Relaxed structures: GeSbSe

In GeSbSe, every Sb atom was replaced by P or Bi. Each began in the structure of GeSbSe, and the atoms and the lattice relaxed within its symmetry.

GeSbSe (C2/m), relaxed in r2SCAN+D3(BJ) (VASP):
{"group": "C2/m", "cell": {"a": 11.616, "b": 4.141, "c": 7.054, "beta": 91.03}, "sites": [["Ge", "4i", 0.0551, 0, 0.2965], ["Sb", "4i", 0.1145, 0.5, 0.0786], ["Se", "4i", 0.142, 0, 0.6063]]}

GeSbSe (C2/m), relaxed in rev-vdW-DF2 (VASP):
{"group": "C2/m", "cell": {"a": 11.505, "b": 4.183, "c": 7.011, "beta": 90.37}, "sites": [["Ge", "4i", 0.0588, 0, 0.2931], ["Sb", "4i", 0.1192, 0.5, 0.0682], ["Se", "4i", 0.1446, 0, 0.6105]]}

GeSbSe (C2/m), relaxed in LDA (SIESTA):
{"group": "C2/m", "cell": {"a": 11.259, "b": 4.138, "c": 6.89, "beta": 90.54}, "sites": [["Ge", "4i", 0.0617, 0, 0.7101], ["Sb", "4i", 0.1222, 0.5, 0.9394], ["Se", "4i", 0.1476, 0, 0.3878]]}

GePSe (C2/m), relaxed in rev-vdW-DF2 (VASP):
{"group": "C2/m", "cell": {"a": 11.424, "b": 3.745, "c": 6.609, "beta": 95.42}, "sites": [["Ge", "4i", 0.0509, 0, 0.2877], ["P", "4i", 0.092, 0.5, 0.0775], ["Se", "4i", 0.1503, 0, 0.6246]]}

GePSe (C2/m), relaxed in LDA (SIESTA):
{"group": "C2/m", "cell": {"a": 11.057, "b": 3.696, "c": 6.491, "beta": 94.87}, "sites": [["Ge", "4i", 0.0572, 0, 0.2845], ["P", "4i", 0.0967, 0.5, 0.0677], ["Se", "4i", 0.1532, 0, 0.6326]]}

GeBiSe (C2/m), relaxed in rev-vdW-DF2 (VASP):
{"group": "C2/m", "cell": {"a": 11.626, "b": 4.335, "c": 7.063, "beta": 90.65}, "sites": [["Bi", "4i", 0.1246, 0.5, 0.9358], ["Ge", "4i", 0.0618, 0, 0.7053], ["Se", "4i", 0.1415, 0, 0.3875]]}

GeBiSe (C2/m), relaxed in LDA (SIESTA):
{"group": "C2/m", "cell": {"a": 11.436, "b": 4.301, "c": 6.894, "beta": 91.88}, "sites": [["Bi", "4i", 0.1276, 0.5, 0.947], ["Ge", "4i", 0.0651, 0, 0.7094], ["Se", "4i", 0.1436, 0, 0.3844]]}

GeBiSe (C2/m), held on the lattice of GeSbSe, relaxed in r2SCAN+D3(BJ) (VASP):
{"group": "C2/m", "cell": {"a": 11.611, "b": 4.141, "c": 7.056, "beta": 91.05}, "sites": [["Bi", "4i", 0.1226, 0.5, 0.0715], ["Ge", "4i", 0.059, 0, 0.2996], ["Se", "4i", 0.1401, 0, 0.6138]]}

GeBiSe (C2/m), held on the lattice of GeSbSe, relaxed in rev-vdW-DF2 (VASP):
{"group": "C2/m", "cell": {"a": 11.494, "b": 4.186, "c": 7.017, "beta": 90.42}, "sites": [["Bi", "4i", 0.1266, 0.5, 0.0599], ["Ge", "4i", 0.0624, 0, 0.2965], ["Se", "4i", 0.1431, 0, 0.6178]]}

GeBiSe (C2/m), held on the lattice of GeSbSe, relaxed in LDA (SIESTA):
{"group": "C2/m", "cell": {"a": 11.248, "b": 4.137, "c": 6.9, "beta": 90.44}, "sites": [["Bi", "4i", 0.1295, 0.5, 0.9486], ["Ge", "4i", 0.0649, 0, 0.7064], ["Se", "4i", 0.1463, 0, 0.381]]}
